Relaxed structures: BaSrHf2O6

The amount of N in BaSrHf2O6 was varied, by putting it in place of one O atom (site 2 of 3) in cells of 20 and 10 atoms. In each cell the atoms and the lattice relaxed.

N substituting for O (site 2 of 3) in BaSrHf2O6 (Cmmm), 8.33% N, spin-polarized, relaxed in PBEsol (VASP):
{"group": "Imm2", "cell": {"a": 8.29, "b": 8.339, "c": 8.181}, "sites": [["Ba", "4c", 0.2495, 0.5, 0.7563], ["Hf", "4d", 0, 0.2473, 0.0025], ["Hf", "4d", 0, 0.2547, 0.5006], ["N", "2a", 0, 0, 0.5216], ["O", "2a", 0, 0, 0.9701], ["O", "2b", 0, 0.5, 0.0246], ["O", "2b", 0, 0.5, 0.4619], ["O", "4d", 0, 0.2203, 0.2506], ["O", "4d", 0, 0.2662, 0.7488], ["O", "8e", 0.2486, 0.2367, 0.995], ["Sr", "4c", 0.2471, 0, 0.762]]}

N substituting for O (site 2 of 3) in BaSrHf2O6 (Cmmm), 16.7% N, spin-polarized, relaxed in PBEsol (VASP) (doubtful):
10
Lattice="0 4.1449 0 4.0994 0 4.2009 4.0994 0 -4.2009" pbc="T T T"
O 4.1 2.072 -2.294
Hf 6.16 2.072 -2.066
O 6.125 0 -2.013
Ba 0.051 0 0
Sr 4.171 0 0
N 2.237 2.072 0
O 5.867 2.072 0
O 6.125 0 2.013
Hf 6.16 2.072 2.066
O 4.1 2.072 2.294
